Relaxed structures: La2YCo9

In La2YCo9, one Co atom in 27 (12-fold site) was replaced by Fe or Ir. All runs used one cell of 36 atoms, in which the atoms and the lattice relaxed.

La2YCo9 (C2/m), spin-polarized, relaxed in PBEsol:
{"group": "C2/m", "cell": {"a": 8.486, "b": 4.899, "c": 8.739, "beta": 108.88}, "sites": [["Co", "2d", 0, 0.5, 0.5], ["Co", "4i", 0.0755, 0.5, 0.233], ["Co", "4i", 0.1674, 0.5, 0.0024], ["Co", "8j", 0.1713, 0.2532, 0.7671], ["La", "4i", 0.1401, 0, 0.4204], ["Y", "2a", 0, 0, 0]]}

Fe substituting for Co (12-fold site) in La2YCo9 (C2/m), 1 in 27, spin-polarized, relaxed in PBEsol:
{"group": "C2/m", "cell": {"a": 8.53, "b": 14.742, "c": 8.699, "beta": 109.05}, "sites": [["Co", "4h", 0, 0.3339, 0.5], ["Co", "4i", 0.0787, 0, 0.2359], ["Co", "4i", 0.1645, 0, 0.9984], ["Co", "8j", 0.0743, 0.3338, 0.2318], ["Co", "8j", 0.169, 0.0827, 0.7618], ["Co", "8j", 0.1706, 0.3363, 0.0043], ["Co", "8j", 0.1713, 0.2514, 0.7687], ["Co", "8j", 0.1724, 0.4157, 0.7673], ["Fe", "2c", 0, 0, 0.5], ["La", "4i", 0.1362, 0.5, 0.4196], ["La", "8j", 0.1417, 0.169, 0.4196], ["Y", "2b", 0, 0.5, 0], ["Y", "4g", 0, 0.1683, 0]]}

Fe substituting for Co (12-fold site) in La2YCo9 (C2/m), 1 in 27, spin-polarized, relaxed in r2SCAN (doubtful):
{"group": "C2/m", "cell": {"a": 8.735, "b": 15.598, "c": 8.74, "beta": 110.79}, "sites": [["Co", "4h", 0, 0.3333, 0.5], ["Co", "4i", 0.0748, 0, 0.2348], ["Co", "4i", 0.1658, 0, 0.0138], ["Co", "8j", 0.0633, 0.3342, 0.2311], ["Co", "8j", 0.1667, 0.0783, 0.7629], ["Co", "8j", 0.1704, 0.4116, 0.7728], ["Co", "8j", 0.1708, 0.2536, 0.7726], ["Co", "8j", 0.172, 0.3368, 0.0221], ["Fe", "2c", 0, 0, 0.5], ["La", "4i", 0.1378, 0.5, 0.4273], ["La", "8j", 0.1436, 0.1685, 0.428], ["Y", "2b", 0, 0.5, 0], ["Y", "4g", 0, 0.1685, 0]]}

Ir substituting for Co (12-fold site) in La2YCo9 (C2/m), 1 in 27, spin-polarized, relaxed in PBEsol:
{"group": "C2/m", "cell": {"a": 8.518, "b": 14.742, "c": 8.784, "beta": 108.84}, "sites": [["Co", "4h", 0, 0.3333, 0.5], ["Co", "4i", 0.0748, 0, 0.2282], ["Co", "4i", 0.171, 0, 0.004], ["Co", "8j", 0.0752, 0.3337, 0.2321], ["Co", "8j", 0.1661, 0.3326, 0.0017], ["Co", "8j", 0.1707, 0.2507, 0.7682], ["Co", "8j", 0.1717, 0.4149, 0.7677], ["Co", "8j", 0.1735, 0.083, 0.7712], ["Ir", "2c", 0, 0, 0.5], ["La", "4i", 0.1364, 0.5, 0.4194], ["La", "8j", 0.1415, 0.1684, 0.4191], ["Y", "2b", 0, 0.5, 0], ["Y", "4g", 0, 0.166, 0]]}

Ir substituting for Co (12-fold site) in La2YCo9 (C2/m), 1 in 27, spin-polarized, relaxed in r2SCAN (doubtful):
{"group": "C2/m", "cell": {"a": 8.995, "b": 15.084, "c": 8.698, "beta": 108.24}, "sites": [["Co", "4h", 0, 0.3332, 0.5], ["Co", "4i", 0.0662, 0, 0.2223], ["Co", "4i", 0.1845, 0, 0.0248], ["Co", "8j", 0.0669, 0.3331, 0.2292], ["Co", "8j", 0.1646, 0.4107, 0.767], ["Co", "8j", 0.1671, 0.2543, 0.7696], ["Co", "8j", 0.1694, 0.0797, 0.7758], ["Co", "8j", 0.1745, 0.3321, 0.0189], ["Ir", "2c", 0, 0, 0.5], ["La", "4i", 0.1446, 0.5, 0.4275], ["La", "8j", 0.145, 0.167, 0.4278], ["Y", "2b", 0, 0.5, 0], ["Y", "4g", 0, 0.1647, 0]]}
